Computed properties of SnGeO3 (P21/c)

This crystal was built from SnGeSe3 (P21/c) by replacing Se by S, then replacing S by O.

Method
We optimised the atoms and lattice with plane-wave r2SCAN+rVV10 in VASP, keeping the symmetry. We then ran the hybrid HSE06 (VASP) on the result. For comparison we relaxed it with rev-vdW-DF2 (VASP).

Computing times, on virtual CPUs of a shared Intel Xeon server
Method | k-points | One run
r2SCAN+rVV10 (VASP) | 4×3×4 | 3.5 min on 16 CPUs
rev-vdW-DF2 (VASP) | 4×3×4 | 3.7 min on 8 CPUs
HSE06 (VASP) | 2×2×2 | 7 min on 16 CPUs
One run is the wall time to compute the 20-atom cell from scratch, at fixed geometry with those k-points, plus any analysis of its bands, orbitals and charges, which differs between methods.

An atom moved by 0.8 Å as the cell relaxed, so its bonds may not be those that it was built with.

Structure
The crystal is monoclinic (P21/c). Its primitive cell in extended XYZ format, in Å:
20
Lattice="6.8205 0 0.1208 0 9.016 0 -1.5609 0 5.5976" pbc="T T T"
Ge 1.177 6.635 2.937
Ge 4.082 2.381 2.782
Ge 3.302 2.127 5.581
Ge 1.958 6.889 0.138
O -0.784 5.623 5.412
O 6.044 3.393 0.307
O 5.263 1.115 3.105
O -0.004 7.901 2.613
O 0.362 5.106 2.677
O 4.897 3.91 3.042
O 5.678 0.598 0.243
O -0.418 8.418 5.475
O 2.729 2.187 3.908
O 2.531 6.829 1.81
O 1.751 6.695 4.609
O 3.509 2.321 1.109
Sn 0.444 0.739 1.615
Sn 4.815 8.277 4.103
Sn 5.596 5.247 1.304
Sn -0.336 3.769 4.414

Properties
Property | r2SCAN+rVV10 | HSE06 | rev-vdW-DF2
Band gap (eV) | 2.10 | 2.81 | 1.87
Formation energy (eV/atom) | −1.641 | n/a | −1.612
Volume per atom (Å³) | 17.30 | n/a | 17.46
Harmonic-mean electron mass (m_e) | 0.561 | n/a | 0.592
Harmonic-mean hole mass (m_e) | 1.28 | n/a | 1.46

In r2SCAN+rVV10 the gap is indirect; the valence edge is mainly O p and Sn s.